Relaxed structures: ReCoB

The outermost plane of Co on both faces of a (100) film of ReCoB was replaced by Pd, Pt or Au. The film has 18 atoms in its cell. They relaxed, at the in-plane lattice that an earlier step gave it.

A (100) film of ReCoB, about 8 Å thick, relaxed in PBEsol (Quantum ESPRESSO):
18
Lattice="3.2745 0 0 0 6.4237 0 0 0 21.1132" pbc="T T F"
B 0.819 5.564 6.724
Co 2.456 0.26 6.942
Re 2.456 4.276 7.648
Re 0.819 2.138 8.003
Co 0.819 6.056 8.635
B 2.456 0.788 8.978
B 0.819 4.042 9.294
Co 2.456 2.822 9.76
Re 2.456 5.32 10.412
Re 0.819 1.104 10.701
Co 0.819 3.601 11.354
B 2.456 2.382 11.819
B 0.819 5.636 12.135
Co 2.456 0.368 12.478
Re 2.456 4.285 13.11
Re 0.819 2.147 13.465
Co 0.819 6.164 14.171
B 2.456 0.859 14.389

A (100) film of ReCoB, about 8 Å thick, relaxed in LDA (SIESTA):
18
Lattice="3.2745 0 0 0 6.4237 0 0 0 21.1132" pbc="T T F"
B 0.819 5.564 6.758
Co 2.456 0.265 6.988
Re 2.456 4.284 7.678
Re 0.819 2.131 8.031
Co 0.819 6.051 8.656
B 2.456 0.786 9.002
B 0.819 4.04 9.3
Co 2.456 2.821 9.773
Re 2.456 5.311 10.416
Re 0.819 1.113 10.697
Co 0.819 3.603 11.34
B 2.456 2.384 11.813
B 0.819 5.638 12.112
Co 2.456 0.373 12.457
Re 2.456 4.293 13.082
Re 0.819 2.14 13.435
Co 0.819 6.159 14.126
B 2.456 0.86 14.355

A (100) film of ReCoB, about 8 Å thick, with Pd for the outermost Co, relaxed in PBEsol (Quantum ESPRESSO):
18
Lattice="3.2745 0 0 0 6.4237 0 0 0 20.6724" pbc="T T F"
Pd 2.456 0.237 6.389
B 0.819 5.317 6.425
Re 2.456 4.202 7.412
Re 0.819 2.089 7.848
Co 0.819 6.029 8.37
B 2.456 0.793 8.829
B 0.819 4.012 9.084
Co 2.456 2.82 9.565
Re 2.456 5.321 10.178
Re 0.819 1.103 10.495
Co 0.819 3.604 11.108
B 2.456 2.412 11.589
B 0.819 5.631 11.843
Co 2.456 0.395 12.302
Re 2.456 4.334 12.825
Re 0.819 2.221 13.26
B 2.456 1.107 14.247
Pd 0.819 6.187 14.283

A (100) film of ReCoB, about 8 Å thick, with Pd for the outermost Co, relaxed in LDA (SIESTA):
18
Lattice="3.2745 0 0 0 6.4237 0 0 0 20.6724" pbc="T T F"
Pd 2.456 0.247 6.461
B 0.819 5.315 6.468
Re 2.456 4.206 7.446
Re 0.819 2.099 7.867
Co 0.819 6.034 8.388
B 2.456 0.789 8.841
B 0.819 4.021 9.096
Co 2.456 2.814 9.57
Re 2.456 5.315 10.179
Re 0.819 1.109 10.494
Co 0.819 3.61 11.102
B 2.456 2.403 11.576
B 0.819 5.634 11.831
Co 2.456 0.389 12.284
Re 2.456 4.325 12.805
Re 0.819 2.218 13.226
B 2.456 1.108 14.204
Pd 0.819 6.176 14.212

A (100) film of ReCoB, about 8 Å thick, with Pt for the outermost Co, relaxed in PBEsol (Quantum ESPRESSO):
18
Lattice="3.2745 0 0 0 6.4237 0 0 0 20.6724" pbc="T T F"
Pt 2.456 0.228 6.431
B 0.819 5.376 6.385
Re 2.456 4.201 7.416
Re 0.819 2.107 7.815
Co 0.819 6.03 8.388
B 2.456 0.795 8.843
B 0.819 4.014 9.083
Co 2.456 2.814 9.554
Re 2.456 5.319 10.179
Re 0.819 1.105 10.493
Co 0.819 3.61 11.119
B 2.456 2.41 11.589
B 0.819 5.628 11.829
Co 2.456 0.394 12.284
Re 2.456 4.317 12.857
Re 0.819 2.223 13.256
Pt 0.819 6.196 14.241
B 2.456 1.048 14.287

A (100) film of ReCoB, about 8 Å thick, with Pt for the outermost Co, relaxed in LDA (SIESTA):
18
Lattice="3.2745 0 0 0 6.4237 0 0 0 20.6724" pbc="T T F"
B 0.819 5.376 6.426
Pt 2.456 0.245 6.498
Re 2.456 4.207 7.449
Re 0.819 2.124 7.834
Co 0.819 6.037 8.407
B 2.456 0.787 8.857
B 0.819 4.028 9.096
Co 2.456 2.808 9.559
Re 2.456 5.309 10.183
Re 0.819 1.114 10.489
Co 0.819 3.615 11.114
B 2.456 2.396 11.576
B 0.819 5.637 11.815
Co 2.456 0.387 12.266
Re 2.456 4.3 12.839
Re 0.819 2.217 13.223
B 2.456 1.048 14.246
Pt 0.819 6.179 14.174

A (100) film of ReCoB, about 8 Å thick, with Au for the outermost Co, relaxed in PBEsol (Quantum ESPRESSO):
18
Lattice="3.2745 0 0 0 6.4237 0 0 0 20.6724" pbc="T T F"
Au 2.456 0.309 6.239
B 0.819 5.307 6.43
Re 2.456 4.242 7.422
Re 0.819 2.071 7.817
Co 0.819 6.008 8.399
B 2.456 0.817 8.863
B 0.819 3.982 9.093
Co 2.456 2.819 9.556
Re 2.456 5.321 10.174
Re 0.819 1.103 10.498
Co 0.819 3.605 11.116
B 2.456 2.442 11.579
B 0.819 5.607 11.809
Co 2.456 0.416 12.273
Re 2.456 4.353 12.855
Re 0.819 2.182 13.25
B 2.456 1.117 14.242
Au 0.819 6.114 14.433

A (100) film of ReCoB, about 8 Å thick, with Au for the outermost Co, relaxed in LDA (SIESTA):
18
Lattice="3.2745 0 0 0 6.4237 0 0 0 20.6724" pbc="T T F"
Au 2.456 0.304 6.306
B 0.819 5.272 6.456
Re 2.456 4.227 7.447
Re 0.819 2.075 7.847
Co 0.819 6.008 8.408
B 2.456 0.809 8.886
B 0.819 3.991 9.103
Co 2.456 2.817 9.565
Re 2.456 5.313 10.177
Re 0.819 1.111 10.495
Co 0.819 3.606 11.108
B 2.456 2.432 11.569
B 0.819 5.615 11.787
Co 2.456 0.415 12.264
Re 2.456 4.349 12.825
Re 0.819 2.196 13.226
B 2.456 1.152 14.216
Au 0.819 6.12 14.367
